Relaxed structures: PbSe

In PbSe, every Se atom was replaced by O, S or Te. Each began in the structure of PbSe, and the atoms and the lattice relaxed within its symmetry.

PbSe (P63mc), relaxed in r2SCAN+rVV10 (VASP):
{"group": "P6_3mc", "cell": {"a": 4.123, "c": 17.382}, "sites": [["Pb", "2a", 0, 0, 0.4822], ["Pb", "2b", "1/3", "2/3", 0.1459], ["Se", "2b", "1/3", "2/3", 0.3969], ["Se", "2b", "1/3", "2/3", 0.7313]]}

PbO (P63mc), unstable to distortion according to a learned potential, relaxed in r2SCAN+rVV10 (VASP):
{"group": "P6_3mc", "cell": {"a": 3.82, "c": 12.205}, "sites": [["O", "2b", "1/3", "2/3", 0.381], ["O", "2b", "1/3", "2/3", 0.7408], ["Pb", "2a", 0, 0, 0.4453], ["Pb", "2b", "1/3", "2/3", 0.1892]]}

PbO (P63mc), unstable to distortion according to a learned potential, relaxed in rev-vdW-DF2 (VASP):
{"group": "P6_3mc", "cell": {"a": 3.863, "c": 12.226}, "sites": [["O", "2b", "1/3", "2/3", 0.3823], ["O", "2b", "1/3", "2/3", 0.7392], ["Pb", "2a", 0, 0, 0.4456], ["Pb", "2b", "1/3", "2/3", 0.1891]]}

PbS (P63mc), relaxed in r2SCAN+rVV10 (VASP):
{"group": "P6_3mc", "cell": {"a": 3.978, "c": 17.167}, "sites": [["Pb", "2a", 0, 0, 0.4765], ["Pb", "2b", "1/3", "2/3", 0.1517], ["S", "2b", "1/3", "2/3", 0.3958], ["S", "2b", "1/3", "2/3", 0.7323]]}

PbS (P63mc), relaxed in rev-vdW-DF2 (VASP):
{"group": "P6_3mc", "cell": {"a": 4.013, "c": 16.877}, "sites": [["Pb", "2a", 0, 0, 0.4763], ["Pb", "2b", "1/3", "2/3", 0.1518], ["S", "2b", "1/3", "2/3", 0.3938], ["S", "2b", "1/3", "2/3", 0.7344]]}

PbTe (P63mc), relaxed in r2SCAN+rVV10 (VASP):
{"group": "P6_3mc", "cell": {"a": 4.381, "c": 17.854}, "sites": [["Pb", "2a", 0, 0, 0.4916], ["Pb", "2b", "1/3", "2/3", 0.1364], ["Te", "2b", "1/3", "2/3", 0.4008], ["Te", "2b", "1/3", "2/3", 0.7275]]}

PbTe (P63mc), relaxed in rev-vdW-DF2 (VASP):
{"group": "P6_3mc", "cell": {"a": 4.405, "c": 17.537}, "sites": [["Pb", "2a", 0, 0, 0.4904], ["Pb", "2b", "1/3", "2/3", 0.1376], ["Te", "2b", "1/3", "2/3", 0.3968], ["Te", "2b", "1/3", "2/3", 0.7315]]}

PbTe (P63mc), relaxed in LDA (Quantum ESPRESSO):
{"group": "P6_3mc", "cell": {"a": 4.325, "c": 16.685}, "sites": [["Pb", "2a", 0, 0, 0.492], ["Pb", "2b", "1/3", "2/3", 0.1359], ["Te", "2b", "1/3", "2/3", 0.395], ["Te", "2b", "1/3", "2/3", 0.7334]]}

PbS (P63mc), held on the lattice of PbSe, relaxed in r2SCAN+rVV10 (VASP):
{"group": "P6_3mc", "cell": {"a": 4.123, "c": 17.385}, "sites": [["Pb", "2a", 0, 0, 0.478], ["Pb", "2b", "1/3", "2/3", 0.1502], ["S", "2b", "1/3", "2/3", 0.4025], ["S", "2b", "1/3", "2/3", 0.7256]]}

PbS (P63mc), held on the lattice of PbSe, relaxed in rev-vdW-DF2 (VASP):
{"group": "P6_3mc", "cell": {"a": 4.157, "c": 17.082}, "sites": [["Pb", "2a", 0, 0, 0.4768], ["Pb", "2b", "1/3", "2/3", 0.1514], ["S", "2b", "1/3", "2/3", 0.3994], ["S", "2b", "1/3", "2/3", 0.7287]]}
